Relaxed structures: NbS2

A uniaxial stress strained NbS2 along [1-100]. Positive strain is tensile. The atoms and the rest of the lattice relaxed, so that the only stress is the imposed one.

NbS2 (R-3m), +1.5% uniaxial strain along [1-100], relaxed in r2SCAN+D3(BJ):
{"group": "C2/m", "cell": {"a": 5.925, "b": 3.357, "c": 6.343, "beta": 108.06}, "sites": [["Nb", "2a", 0, 0, 0], ["S", "4i", 0.2477, 0, 0.7483]]}

NbS2 (R-3m), +1.5% uniaxial strain along [1-100], relaxed in rVV10:
{"group": "C2/m", "cell": {"a": 5.992, "b": 3.396, "c": 6.388, "beta": 108.2}, "sites": [["Nb", "2a", 0, 0, 0], ["S", "4i", 0.2468, 0, 0.7462]]}

NbS2 (R-3m), +1.5% uniaxial strain along [1-100], relaxed in HSE06+D3(BJ):
{"group": "C2/m", "cell": {"a": 5.795, "b": 3.285, "c": 6.156, "beta": 108.11}, "sites": [["Nb", "2a", 0, 0, 0], ["S", "4i", 0.2449, 0, 0.7382]]}

NbS2 (R-3m), +3% uniaxial strain along [1-100], relaxed in r2SCAN+D3(BJ):
{"group": "C2/m", "cell": {"a": 6.012, "b": 3.345, "c": 6.337, "beta": 108.31}, "sites": [["Nb", "2a", 0, 0, 0], ["S", "4i", 0.2464, 0, 0.7491]]}

NbS2 (R-3m), +3% uniaxial strain along [1-100], relaxed in rVV10:
{"group": "C2/m", "cell": {"a": 6.081, "b": 3.385, "c": 6.381, "beta": 108.48}, "sites": [["Nb", "2a", 0, 0, 0], ["S", "4i", 0.2453, 0, 0.7469]]}

NbS2 (R-3m), +3% uniaxial strain along [1-100], relaxed in HSE06+D3(BJ):
{"group": "C2/m", "cell": {"a": 5.88, "b": 3.272, "c": 6.145, "beta": 108.27}, "sites": [["Nb", "2a", 0, 0, 0], ["S", "4i", 0.2437, 0, 0.7391]]}

NbS2 (R-3m), +4.5% uniaxial strain along [1-100], relaxed in r2SCAN+D3(BJ):
{"group": "C2/m", "cell": {"a": 6.1, "b": 3.336, "c": 6.33, "beta": 108.56}, "sites": [["Nb", "2a", 0, 0, 0], ["S", "4i", 0.2452, 0, 0.7499]]}

NbS2 (R-3m), +4.5% uniaxial strain along [1-100], relaxed in rVV10:
{"group": "C2/m", "cell": {"a": 6.169, "b": 3.375, "c": 6.373, "beta": 108.8}, "sites": [["Nb", "2a", 0, 0, 0], ["S", "4i", 0.2438, 0, 0.7476]]}

NbS2 (R-3m), +4.5% uniaxial strain along [1-100], relaxed in HSE06+D3(BJ):
{"group": "C2/m", "cell": {"a": 5.966, "b": 3.262, "c": 6.135, "beta": 108.35}, "sites": [["Nb", "2a", 0, 0, 0], ["S", "4i", 0.2432, 0, 0.74]]}

NbS2 (R-3m), +4.5% uniaxial strain along [1-100], other dimensions held, relaxed in r2SCAN+D3(BJ):
{"group": "C2/m", "cell": {"a": 6.1, "b": 3.37, "c": 6.376, "beta": 108.6}, "sites": [["Nb", "2a", 0, 0, 0], ["S", "4i", 0.2465, 0, 0.7527]]}

NbS2 (R-3m), +4.5% uniaxial strain along [1-100], other dimensions held, relaxed in rVV10:
{"group": "C2/m", "cell": {"a": 6.17, "b": 3.409, "c": 6.423, "beta": 108.68}, "sites": [["Nb", "2a", 0, 0, 0], ["S", "4i", 0.2458, 0, 0.7506]]}

NbS2 (R-3m), +4.5% uniaxial strain along [1-100], other dimensions held, relaxed in HSE06+D3(BJ):
{"group": "C2/m", "cell": {"a": 5.966, "b": 3.296, "c": 6.191, "beta": 108.74}, "sites": [["Nb", "2a", 0, 0, 0], ["S", "4i", 0.2428, 0, 0.7426]]}
